Relaxed structures: LaYBi

In LaYBi, a fraction x of the La atoms was replaced by Gd. Every composition used one cell of 12 atoms with 4 of these sites, and the atoms and the lattice relaxed.

LaYBi (Fmmm), relaxed in PBEsol:
{"group": "Fmmm", "cell": {"a": 6.316, "b": 6.317, "c": 17.835}, "sites": [["Bi", "8i", 0, 0, 0.1446], ["La", "8e", 0.25, 0.25, 0], ["Y", "8i", 0, 0, 0.3201]]}

LaYBi (started in Fmmm), relaxed in r2SCAN:
{"group": "I4/mmm", "cell": {"a": 4.54, "c": 18.063}, "sites": [["Bi", "4e", 0, 0, 0.354], ["La", "4c", 0, 0.5, 0], ["Y", "4e", 0, 0, 0.1792]]}

LaYBi (Fmmm), relaxed in HSE06:
{"group": "Fmmm", "cell": {"a": 6.43, "b": 6.431, "c": 17.942}, "sites": [["Bi", "8i", 0, 0, 0.3545], ["La", "8e", 0.25, 0.25, 0], ["Y", "8i", 0, 0, 0.179]]}

LaYBi (Fmmm), relaxed in HISS:
{"group": "Fmmm", "cell": {"a": 6.451, "b": 6.452, "c": 17.913}, "sites": [["Bi", "8i", 0, 0, 0.354], ["La", "8e", 0.25, 0.25, 0], ["Y", "8i", 0, 0, 0.1784]]}

La3GdY4Bi4 (C2/m), spin-polarized, relaxed in r2SCAN:
{"group": "C2/m", "cell": {"a": 6.419, "b": 17.914, "c": 6.421, "beta": 90.46}, "sites": [["Bi", "8j", 0.2475, 0.3555, 0.2479], ["Gd", "2b", 0, 0.5, 0], ["La", "2a", 0, 0, 0], ["La", "2c", 0, 0, 0.5], ["La", "2d", 0, 0.5, 0.5], ["Y", "8j", 0.2488, 0.1791, 0.2506]]}

La3GdY4Bi4 (C2/m), spin-polarized, relaxed in HSE06:
{"group": "C2/m", "cell": {"a": 6.43, "b": 17.798, "c": 6.432, "beta": 90.4}, "sites": [["Bi", "8j", 0.2479, 0.1443, 0.7486], ["Gd", "2c", 0, 0, 0.5], ["La", "2a", 0, 0, 0], ["La", "2b", 0, 0.5, 0], ["La", "2d", 0, 0.5, 0.5], ["Y", "8j", 0.2489, 0.3212, 0.7499]]}

LaGdY2Bi2 (C2/m), spin-polarized, relaxed in PBEsol:
{"group": "C2/m", "cell": {"a": 6.306, "b": 17.528, "c": 4.413, "beta": 134.4}, "sites": [["Bi", "4g", 0, 0.3571, 0], ["Gd", "2d", 0, 0.5, 0.5], ["La", "2c", 0, 0, 0.5], ["Y", "4g", 0, 0.1784, 0]]}

LaGdY2Bi2 (started in C2/m), spin-polarized, relaxed in r2SCAN:
{"group": "Immm", "cell": {"a": 4.496, "b": 4.604, "c": 17.728}, "sites": [["Bi", "4i", 0, 0, 0.3569], ["Gd", "2d", 0, 0.5, 0], ["La", "2b", 0, 0.5, 0.5], ["Y", "4i", 0, 0, 0.1788]]}

LaGdY2Bi2 (started in C2/m), spin-polarized, relaxed in HSE06:
{"group": "Immm", "cell": {"a": 4.514, "b": 4.597, "c": 17.645}, "sites": [["Bi", "4i", 0, 0, 0.3568], ["Gd", "2d", 0, 0.5, 0], ["La", "2b", 0, 0.5, 0.5], ["Y", "4i", 0, 0, 0.1786]]}

LaGdY2Bi2 (started in C2/m), spin-polarized, relaxed in HISS:
{"group": "Immm", "cell": {"a": 4.524, "b": 4.592, "c": 17.641}, "sites": [["Bi", "4i", 0, 0, 0.3566], ["Gd", "2d", 0, 0.5, 0], ["La", "2b", 0, 0.5, 0.5], ["Y", "4i", 0, 0, 0.1783]]}

LaGd3Y4Bi4 (C2/m), spin-polarized, relaxed in r2SCAN:
{"group": "C2/m", "cell": {"a": 6.41, "b": 17.605, "c": 6.408, "beta": 90.67}, "sites": [["Bi", "8j", 0.2464, 0.3582, 0.2545], ["Gd", "2b", 0, 0.5, 0], ["Gd", "2c", 0, 0, 0.5], ["Gd", "2d", 0, 0.5, 0.5], ["La", "2a", 0, 0, 0], ["Y", "8j", 0.2474, 0.1786, 0.2468]]}

LaGd3Y4Bi4 (C2/m), spin-polarized, relaxed in HSE06:
{"group": "C2/m", "cell": {"a": 6.44, "b": 17.499, "c": 6.44, "beta": 90.44}, "sites": [["Bi", "8j", 0.2471, 0.142, 0.7541], ["Gd", "2a", 0, 0, 0], ["Gd", "2b", 0, 0.5, 0], ["Gd", "2c", 0, 0, 0.5], ["La", "2d", 0, 0.5, 0.5], ["Y", "8j", 0.2476, 0.3222, 0.7467]]}

GdYBi (I4/mmm), spin-polarized, relaxed in PBEsol:
{"group": "I4/mmm", "cell": {"a": 4.438, "c": 17.276}, "sites": [["Bi", "4e", 0, 0, 0.3602], ["Gd", "4c", 0, 0.5, 0], ["Y", "4e", 0, 0, 0.1787]]}

GdYBi (I4/mmm), spin-polarized, relaxed in r2SCAN:
{"group": "I4/mmm", "cell": {"a": 4.541, "c": 17.438}, "sites": [["Bi", "4e", 0, 0, 0.3599], ["Gd", "4c", 0, 0.5, 0], ["Y", "4e", 0, 0, 0.1777]]}

GdYBi (started in I4/mmm), spin-polarized, relaxed in HSE06:
{"group": "Fmmm", "cell": {"a": 6.429, "b": 6.432, "c": 17.373}, "sites": [["Bi", "8i", 0, 0, 0.1404], ["Gd", "8e", 0.25, 0.25, 0], ["Y", "8i", 0, 0, 0.3227]]}

GdYBi (I4/mmm), spin-polarized, relaxed in HISS:
{"group": "I4/mmm", "cell": {"a": 4.556, "c": 17.326}, "sites": [["Bi", "4e", 0, 0, 0.3596], ["Gd", "4c", 0, 0.5, 0], ["Y", "4e", 0, 0, 0.1769]]}
